Relaxed structures: Sr4Bi2O

One point defect at a time was put into Sr4Bi2O: Sr vacancy (site 2 of 3); Sr vacancy (site 3 of 3); Bi interstitial. The perfect cell has 28 atoms. Its lattice was held, and the atoms relaxed.

Sr4Bi2O (P21/m), relaxed in HSE06:
{"group": "P2_1/m", "cell": {"a": 7.073, "b": 7.415, "c": 9.875, "beta": 110.5}, "sites": [["Bi", "2e", 0.1978, 0.75, 0.4182], ["Bi", "2e", 0.3088, 0.75, 0.9666], ["O", "2e", 0.2818, 0.25, 0.2091], ["Sr", "2e", 0.0704, 0.25, 0.3439], ["Sr", "2e", 0.1279, 0.25, 0.9536], ["Sr", "4f", 0.4982, 0.5109, 0.7332]]}

Sr4Bi2O (P21/m), relaxed in PBEsol:
{"group": "P2_1/m", "cell": {"a": 6.949, "b": 7.304, "c": 9.808, "beta": 110.57}, "sites": [["Bi", "2e", 0.2226, 0.25, 0.4164], ["Bi", "2e", 0.3422, 0.75, 0.0335], ["O", "2e", 0.076, 0.25, 0.7903], ["Sr", "2e", 0.1757, 0.25, 0.0466], ["Sr", "2e", 0.271, 0.75, 0.3454], ["Sr", "4f", 0.2407, 0.0085, 0.7316]]}

A neutral Sr vacancy (site 2 of 3) in Sr4Bi2O (P21/m), 28-atom cell, relaxed in HSE06:
27
Lattice="-3.4603 0 9.2493 7.0728 7.4154 0.002 -7.0728 7.4154 -0.002" pbc="T T T"
Sr -0.916 5.648 0.328
Bi -2.277 9.143 0.292
Bi 4.472 10.029 0.25
Sr -1.037 12.463 0.478
O 1.208 9.19 2.067
O -5.989 9.299 2.067
Sr 2.514 3.582 2.161
Sr -4.728 7.505 2.214
Sr 2.697 7.521 2.631
Sr 2.39 11.024 2.746
Sr -0.804 2.209 3.186
Sr -0.809 9.024 3.227
Bi -0.222 13.005 3.797
Bi 0.117 5.619 3.939
Bi -3.59 9.224 5.293
Bi -3.288 1.891 5.45
Sr -2.633 5.872 6.05
Sr -2.793 12.522 6.003
Sr -5.812 3.866 6.501
Sr -6.182 7.365 6.718
Sr 0.826 3.795 6.838
Sr 1.322 7.387 6.924
O -4.647 5.714 7.211
O -4.617 12.841 7.416
Bi -8.017 4.973 8.933
Bi -0.956 5.907 8.944
Sr -2.358 9.123 8.912

A neutral Sr vacancy (site 2 of 3) in Sr4Bi2O (P21/m), 28-atom cell, relaxed in PBEsol:
27
Lattice="-3.4525 0 9.202 6.9492 7.3039 -0.0383 -6.9492 7.3039 0.0383" pbc="T T T"
Bi 4.428 9.842 0.234
Sr -0.903 5.567 0.348
Bi -2.242 9.006 0.306
Sr -1.02 12.293 0.475
O -5.875 9.152 2.044
Sr 2.491 3.547 2.136
O 1.204 9.068 2.05
Sr -4.614 7.369 2.218
Sr 2.689 7.401 2.601
Sr 2.396 10.883 2.729
Sr -0.766 2.137 3.197
Sr -0.796 8.916 3.221
Bi -0.255 12.817 3.76
Bi 0.087 5.543 3.899
Bi -3.592 9.083 5.264
Bi -3.205 1.853 5.484
Sr -2.651 5.791 6.007
Sr -2.81 12.347 5.954
Sr -5.776 3.782 6.486
Sr -6.187 7.257 6.712
Sr 0.711 3.717 6.78
Sr 1.225 7.289 6.85
O -4.635 5.628 7.193
O -4.61 12.639 7.377
Bi -7.934 4.902 8.908
Bi -0.997 5.821 8.881
Sr -2.373 8.994 8.854

A neutral Sr vacancy (site 2 of 3) in Sr4Bi2O (P21/m), 28-atom cell, relaxed in r2SCAN:
27
Lattice="-3.4664 0 9.257 7.0808 7.3995 0.0004 -7.0808 7.3995 -0.0004" pbc="T T T"
Sr -0.91 5.633 0.342
Bi -2.271 9.124 0.304
Bi 4.49 9.998 0.26
Sr -1.035 12.444 0.486
O -6 9.277 2.046
O 1.21 9.177 2.065
Sr 2.519 3.58 2.162
Sr -4.725 7.484 2.205
Sr 2.706 7.502 2.626
Sr 2.401 11.01 2.748
Sr -0.802 2.189 3.198
Sr -0.81 9.01 3.24
Bi -0.216 12.981 3.801
Bi 0.124 5.608 3.946
Bi -3.609 9.202 5.286
Bi -3.297 1.889 5.46
Sr -2.638 5.849 6.05
Sr -2.799 12.506 5.996
Sr -5.826 3.852 6.512
Sr -6.202 7.354 6.734
Sr 0.822 3.78 6.846
Sr 1.318 7.378 6.933
O -4.657 5.702 7.225
O -4.626 12.811 7.423
Bi -8.042 4.961 8.932
Bi -0.967 5.891 8.944
Sr -2.367 9.106 8.909

A neutral Sr vacancy (site 3 of 3) in Sr4Bi2O (P21/m), 28-atom cell, relaxed in HSE06:
27
Lattice="-3.4603 0 9.2493 7.0728 7.4154 0.002 -7.0728 7.4154 -0.002" pbc="T T T"
Bi 4.685 9.143 0.252
Bi -2.574 9.907 0.269
Sr -1.064 5.012 0.392
Sr -1.07 13.127 0.405
O 1.164 9.429 1.75
O -5.868 9.145 2.101
Sr 2.351 7.515 2.249
Sr -4.377 3.653 2.462
Sr -4.248 7.527 2.607
Sr 2.291 3.595 2.874
Sr -0.832 1.528 3.22
Sr -0.707 9.569 3.151
Bi -0.414 5.796 3.566
Bi 0.139 13.068 3.931
Bi 3.427 9.164 5.251
Bi -3.099 9.248 5.493
Sr -2.648 5.114 6.068
Sr -2.706 13.112 6.086
Sr 0.874 7.079 6.655
Sr 0.953 11.192 6.687
Sr -5.746 7.449 6.86
O -4.576 5.468 7.337
O 2.616 5.957 7.43
Sr -2.484 9.886 8.718
Sr -2.391 1.603 8.934
Bi -0.888 4.868 9.007
Bi -8.049 5.708 8.97

A neutral Sr vacancy (site 3 of 3) in Sr4Bi2O (P21/m), 28-atom cell, relaxed in PBEsol:
27
Lattice="-3.4525 0 9.202 6.9492 7.3039 -0.0383 -6.9492 7.3039 0.0383" pbc="T T T"
Bi 4.587 9.011 0.227
Bi -2.515 9.724 0.28
Sr -1.038 4.961 0.385
Sr -1.04 12.924 0.441
O 1.163 9.277 1.751
O -5.764 9.013 2.093
Sr 2.345 7.376 2.25
Sr -4.278 3.616 2.485
Sr -4.161 7.397 2.595
Sr 2.293 3.549 2.823
Sr -0.685 9.413 3.147
Sr -0.818 1.554 3.213
Bi -0.424 5.682 3.547
Bi 0.093 12.88 3.891
Bi 3.333 9.023 5.214
Bi -3.044 9.064 5.474
Sr -2.665 5.074 6.025
Sr -2.724 12.9 6.047
Sr 0.77 6.998 6.613
Sr 0.852 11.01 6.626
Sr -5.736 7.367 6.826
O -4.576 5.4 7.296
O 2.513 5.884 7.384
Sr -2.476 9.698 8.677
Sr -2.427 1.574 8.848
Bi -0.934 4.813 8.936
Bi -7.965 5.615 8.944

A neutral Sr vacancy (site 3 of 3) in Sr4Bi2O (P21/m), 28-atom cell, relaxed in r2SCAN:
27
Lattice="-3.4664 0 9.257 7.0808 7.3995 0.0004 -7.0808 7.3995 -0.0004" pbc="T T T"
Bi 4.696 9.122 0.259
Bi -2.564 9.879 0.284
Sr -1.063 5.008 0.398
Sr -1.066 13.095 0.425
O 1.164 9.408 1.752
O -5.877 9.129 2.09
Sr 2.364 7.493 2.249
Sr -4.385 3.65 2.463
Sr -4.258 7.506 2.599
Sr 2.304 3.592 2.871
Sr -0.832 1.541 3.231
Sr -0.707 9.536 3.167
Bi -0.398 5.775 3.573
Bi 0.142 13.041 3.939
Bi 3.427 9.143 5.253
Bi -3.119 9.221 5.492
Sr -2.653 5.127 6.064
Sr -2.708 13.074 6.082
Sr 0.874 7.06 6.67
Sr 0.954 11.164 6.697
Sr -5.768 7.448 6.869
O -4.587 5.464 7.344
O 2.62 5.927 7.443
Sr -2.501 9.862 8.717
Sr -2.403 1.601 8.922
Bi -0.901 4.861 9.005
Bi -8.066 5.694 8.971

A neutral Bi interstitial in Sr4Bi2O (P21/m), 28-atom cell, spin-polarized, relaxed in HSE06:
29
Lattice="-3.4603 0 9.2493 7.0728 7.4154 0.002 -7.0728 7.4154 -0.002" pbc="T T T"
Bi 4.708 9.255 0.294
Bi -2.281 9.479 0.349
Sr -1.159 13.018 0.398
Sr -1.084 5.185 0.512
O -5.858 9.325 1.836
O 1.259 9.06 1.917
Sr -4.342 7.627 2.257
Sr 2.768 7.408 2.426
Sr 2.521 3.696 2.457
Sr 2.3 11.015 2.56
Sr -0.669 8.582 3.086
Sr -0.707 1.908 3.175
Bi -1.5 11.68 3.649
Bi -0.119 5.36 3.902
Bi -6.508 6.289 4.217
Bi -3.61 1.879 5.332
Bi -3.327 9.106 5.376
Sr -2.942 5.423 6.021
Sr -2.813 13.431 6.162
Sr -5.983 11.186 6.714
Sr 0.791 11.216 6.71
Sr 0.775 7.319 6.774
Sr -5.966 7.337 7.207
O 2.276 5.646 7.291
O -4.781 5.386 7.466
Sr -2.462 1.934 8.756
Sr -2.39 9.177 8.825
Bi -1.235 5.499 8.879
Bi -8.313 5.509 8.993

A neutral Bi interstitial in Sr4Bi2O (P21/m), 28-atom cell, spin-polarized, relaxed in PBEsol (doubtful):
29
Lattice="-3.4525 0 9.202 6.9492 7.3039 -0.0383 -6.9492 7.3039 0.0383" pbc="T T T"
Bi 4.618 9.114 0.262
Bi -2.238 9.361 0.346
Sr -1.141 12.804 0.429
Sr -1.081 5.11 0.519
O -5.76 9.166 1.847
O 1.256 8.934 1.893
Sr -4.221 7.509 2.266
Sr 2.446 3.666 2.423
Sr 2.746 7.279 2.402
Sr 2.316 10.867 2.539
Sr -0.647 8.457 3.061
Sr -0.699 1.848 3.168
Bi -1.508 11.487 3.664
Bi -0.179 5.271 3.866
Bi -6.337 6.187 4.239
Bi -3.553 1.841 5.326
Bi -3.281 9.046 5.34
Sr -2.956 5.35 5.972
Sr -2.824 13.197 6.139
Sr 0.705 11.028 6.625
Sr 0.966 3.704 6.656
Sr 0.685 7.226 6.712
O 2.163 5.556 7.243
Sr -5.954 7.238 7.193
O -4.756 5.306 7.437
Sr -2.474 1.889 8.689
Bi -1.271 5.424 8.818
Sr -2.389 9.063 8.768
Bi -8.209 5.412 8.977

A neutral Bi interstitial in Sr4Bi2O (P21/m), 28-atom cell, spin-polarized, relaxed in r2SCAN:
29
Lattice="-3.4664 0 9.257 7.0808 7.3995 0.0004 -7.0808 7.3995 -0.0004" pbc="T T T"
Bi 4.715 9.233 0.3
Bi -2.274 9.45 0.357
Sr -1.158 12.993 0.404
Sr -1.082 5.174 0.523
O -5.866 9.308 1.835
O 1.254 9.039 1.917
Sr -4.341 7.608 2.255
Sr 2.767 7.383 2.426
Sr 2.534 3.689 2.462
Sr 2.299 10.998 2.559
Sr -0.677 8.568 3.103
Sr -0.713 1.907 3.184
Bi -1.488 11.677 3.635
Bi -0.11 5.347 3.909
Bi -6.496 6.29 4.229
Bi -3.622 1.873 5.332
Bi -3.346 9.075 5.387
Sr -2.946 5.414 6.016
Sr -2.817 13.396 6.158
Sr -6 11.153 6.724
Sr 0.787 11.186 6.712
Sr 0.771 7.307 6.78
Sr -5.974 7.324 7.218
O 2.276 5.631 7.297
O -4.787 5.369 7.476
Sr -2.475 1.932 8.753
Sr -2.395 9.155 8.824
Bi -1.245 5.483 8.88
Bi -8.331 5.502 8.993
